Relaxed structures: Sn4Ge3Si5

Hydrostatic pressure was applied to Sn4Ge3Si5. The atoms and the lattice relaxed at each pressure.

Sn4Ge3Si5 (Cm), relaxed in r2SCAN (VASP):
{"group": "Cm", "cell": {"a": 10.194, "b": 4.145, "c": 16.105, "beta": 108.41}, "sites": [["Ge", "2a", 0.0014, 0.5, 0.3281], ["Ge", "2a", 0.059, 0, 0.1252], ["Ge", "2a", 0.4413, 0.5, 0.8884], ["Si", "2a", 0.0119, 0.5, 0.6654], ["Si", "2a", 0.1019, 0.5, 0.2104], ["Si", "2a", 0.1356, 0, 0.6653], ["Si", "2a", 0.2192, 0.5, 0.4456], ["Si", "2a", 0.3416, 0.5, 0.0062], ["Sn", "2a", 0.1927, 0, 0.0065], ["Sn", "2a", 0.2641, 0, 0.5455], ["Sn", "2a", 0.3477, 0.5, 0.3281], ["Sn", "2a", 0.3836, 0, 0.7851]]}

Sn4Ge3Si5 (Cm), relaxed in PBE (CP2K):
{"group": "Cm", "cell": {"a": 10.318, "b": 4.196, "c": 16.296, "beta": 108.42}, "sites": [["Ge", "2a", 0.0012, 0.5, 0.3281], ["Ge", "2a", 0.0591, 0, 0.1254], ["Ge", "2a", 0.4417, 0.5, 0.8888], ["Si", "2a", 0.0116, 0.5, 0.6651], ["Si", "2a", 0.1018, 0.5, 0.2108], ["Si", "2a", 0.1352, 0, 0.665], ["Si", "2a", 0.2187, 0.5, 0.4455], ["Si", "2a", 0.3423, 0.5, 0.0065], ["Sn", "2a", 0.1945, 0, 0.0069], ["Sn", "2a", 0.2637, 0, 0.5451], ["Sn", "2a", 0.3468, 0.5, 0.3282], ["Sn", "2a", 0.3833, 0, 0.7846]]}

Sn4Ge3Si5 (Cm), at 2 GPa, relaxed in PBEsol (VASP):
{"group": "Cm", "cell": {"a": 10.031, "b": 4.1, "c": 15.856, "beta": 108.38}, "sites": [["Ge", "2a", 0.0014, 0.5, 0.3283], ["Ge", "2a", 0.0589, 0, 0.1258], ["Ge", "2a", 0.4414, 0.5, 0.888], ["Si", "2a", 0.012, 0.5, 0.6652], ["Si", "2a", 0.102, 0.5, 0.21], ["Si", "2a", 0.1351, 0, 0.6651], ["Si", "2a", 0.2198, 0.5, 0.4461], ["Si", "2a", 0.3412, 0.5, 0.0062], ["Sn", "2a", 0.1933, 0, 0.0068], ["Sn", "2a", 0.264, 0, 0.5454], ["Sn", "2a", 0.3478, 0.5, 0.3281], ["Sn", "2a", 0.3832, 0, 0.7848]]}

Sn4Ge3Si5 (Cm), at 2 GPa, relaxed in PBE (CP2K):
{"group": "Cm", "cell": {"a": 10.188, "b": 4.153, "c": 16.094, "beta": 108.41}, "sites": [["Ge", "2a", 0.0012, 0.5, 0.3281], ["Ge", "2a", 0.0592, 0, 0.1256], ["Ge", "2a", 0.4417, 0.5, 0.8884], ["Si", "2a", 0.0119, 0.5, 0.6652], ["Si", "2a", 0.1019, 0.5, 0.2104], ["Si", "2a", 0.1346, 0, 0.6651], ["Si", "2a", 0.2191, 0.5, 0.4458], ["Si", "2a", 0.3421, 0.5, 0.0064], ["Sn", "2a", 0.1945, 0, 0.0069], ["Sn", "2a", 0.2636, 0, 0.5452], ["Sn", "2a", 0.3473, 0.5, 0.3282], ["Sn", "2a", 0.3831, 0, 0.7847]]}

Sn4Ge3Si5 (Cm), at 4 GPa, relaxed in PBEsol (VASP):
{"group": "Cm", "cell": {"a": 9.917, "b": 4.074, "c": 15.697, "beta": 108.33}, "sites": [["Ge", "2a", 0.0015, 0.5, 0.3283], ["Ge", "2a", 0.0591, 0, 0.1263], ["Ge", "2a", 0.4414, 0.5, 0.8876], ["Si", "2a", 0.0122, 0.5, 0.6652], ["Si", "2a", 0.1021, 0.5, 0.2096], ["Si", "2a", 0.1341, 0, 0.6651], ["Si", "2a", 0.2202, 0.5, 0.4465], ["Si", "2a", 0.341, 0.5, 0.0062], ["Sn", "2a", 0.1935, 0, 0.0069], ["Sn", "2a", 0.2636, 0, 0.5454], ["Sn", "2a", 0.3484, 0.5, 0.3281], ["Sn", "2a", 0.3828, 0, 0.7849]]}

Sn4Ge3Si5 (Cm), at 4 GPa, relaxed in PBE (CP2K):
{"group": "Cm", "cell": {"a": 10.074, "b": 4.118, "c": 15.919, "beta": 108.39}, "sites": [["Ge", "2a", 0.0012, 0.5, 0.3281], ["Ge", "2a", 0.0593, 0, 0.1259], ["Ge", "2a", 0.4418, 0.5, 0.8881], ["Si", "2a", 0.0121, 0.5, 0.6652], ["Si", "2a", 0.1019, 0.5, 0.2101], ["Si", "2a", 0.1339, 0, 0.6651], ["Si", "2a", 0.2194, 0.5, 0.4461], ["Si", "2a", 0.3419, 0.5, 0.0063], ["Sn", "2a", 0.1946, 0, 0.0069], ["Sn", "2a", 0.2634, 0, 0.5453], ["Sn", "2a", 0.3477, 0.5, 0.3282], ["Sn", "2a", 0.3827, 0, 0.7847]]}

Sn4Ge3Si5 (Cm), at 6 GPa, relaxed in PBEsol (VASP):
{"group": "Cm", "cell": {"a": 9.82, "b": 4.06, "c": 15.514, "beta": 108.39}, "sites": [["Ge", "2a", 0.0013, 0.5, 0.3282], ["Ge", "2a", 0.0594, 0, 0.1268], ["Ge", "2a", 0.4413, 0.5, 0.8871], ["Si", "2a", 0.0129, 0.5, 0.6652], ["Si", "2a", 0.1023, 0.5, 0.2092], ["Si", "2a", 0.1325, 0, 0.665], ["Si", "2a", 0.2209, 0.5, 0.4471], ["Si", "2a", 0.3405, 0.5, 0.0061], ["Sn", "2a", 0.1941, 0, 0.0069], ["Sn", "2a", 0.2632, 0, 0.5454], ["Sn", "2a", 0.3493, 0.5, 0.3282], ["Sn", "2a", 0.3823, 0, 0.7848]]}

Sn4Ge3Si5 (Cm), at 6 GPa, relaxed in PBE (CP2K):
{"group": "Cm", "cell": {"a": 9.969, "b": 4.089, "c": 15.763, "beta": 108.37}, "sites": [["Ge", "2a", 0.0012, 0.5, 0.3281], ["Ge", "2a", 0.0594, 0, 0.1262], ["Ge", "2a", 0.4419, 0.5, 0.8877], ["Si", "2a", 0.0123, 0.5, 0.6653], ["Si", "2a", 0.102, 0.5, 0.2098], ["Si", "2a", 0.1332, 0, 0.6651], ["Si", "2a", 0.2197, 0.5, 0.4464], ["Si", "2a", 0.3418, 0.5, 0.0062], ["Sn", "2a", 0.1948, 0, 0.007], ["Sn", "2a", 0.2631, 0, 0.5453], ["Sn", "2a", 0.3482, 0.5, 0.3281], ["Sn", "2a", 0.3824, 0, 0.7847]]}

Sn4Ge3Si5 (Cm), at 8 GPa, relaxed in PBEsol (VASP):
{"group": "Cm", "cell": {"a": 9.729, "b": 4.041, "c": 15.378, "beta": 108.38}, "sites": [["Ge", "2a", 0.0013, 0.5, 0.3282], ["Ge", "2a", 0.0596, 0, 0.1271], ["Ge", "2a", 0.4416, 0.5, 0.8867], ["Si", "2a", 0.0129, 0.5, 0.6653], ["Si", "2a", 0.1025, 0.5, 0.2087], ["Si", "2a", 0.1314, 0, 0.665], ["Si", "2a", 0.2212, 0.5, 0.4474], ["Si", "2a", 0.3405, 0.5, 0.006], ["Sn", "2a", 0.1947, 0, 0.0071], ["Sn", "2a", 0.2627, 0, 0.5453], ["Sn", "2a", 0.3499, 0.5, 0.3282], ["Sn", "2a", 0.3817, 0, 0.7848]]}

Sn4Ge3Si5 (Cm), at 8 GPa, relaxed in r2SCAN (VASP):
{"group": "Cm", "cell": {"a": 9.817, "b": 4.032, "c": 15.525, "beta": 108.38}, "sites": [["Ge", "2a", 0.0015, 0.5, 0.328], ["Ge", "2a", 0.0596, 0, 0.1263], ["Ge", "2a", 0.4416, 0.5, 0.8873], ["Si", "2a", 0.0125, 0.5, 0.6655], ["Si", "2a", 0.1023, 0.5, 0.2092], ["Si", "2a", 0.1327, 0, 0.6654], ["Si", "2a", 0.2202, 0.5, 0.4466], ["Si", "2a", 0.3414, 0.5, 0.006], ["Sn", "2a", 0.1936, 0, 0.0067], ["Sn", "2a", 0.263, 0, 0.5457], ["Sn", "2a", 0.3492, 0.5, 0.3282], ["Sn", "2a", 0.3823, 0, 0.785]]}

Sn4Ge3Si5 (Cm), at 8 GPa, relaxed in PBE (CP2K):
{"group": "Cm", "cell": {"a": 9.862, "b": 4.066, "c": 15.625, "beta": 108.31}, "sites": [["Ge", "2a", 0.0012, 0.5, 0.328], ["Ge", "2a", 0.0596, 0, 0.1266], ["Ge", "2a", 0.4421, 0.5, 0.8873], ["Si", "2a", 0.0124, 0.5, 0.6653], ["Si", "2a", 0.1021, 0.5, 0.2093], ["Si", "2a", 0.1322, 0, 0.6652], ["Si", "2a", 0.2201, 0.5, 0.4467], ["Si", "2a", 0.3418, 0.5, 0.0061], ["Sn", "2a", 0.1952, 0, 0.0071], ["Sn", "2a", 0.2627, 0, 0.5452], ["Sn", "2a", 0.3487, 0.5, 0.3282], ["Sn", "2a", 0.3819, 0, 0.7849]]}
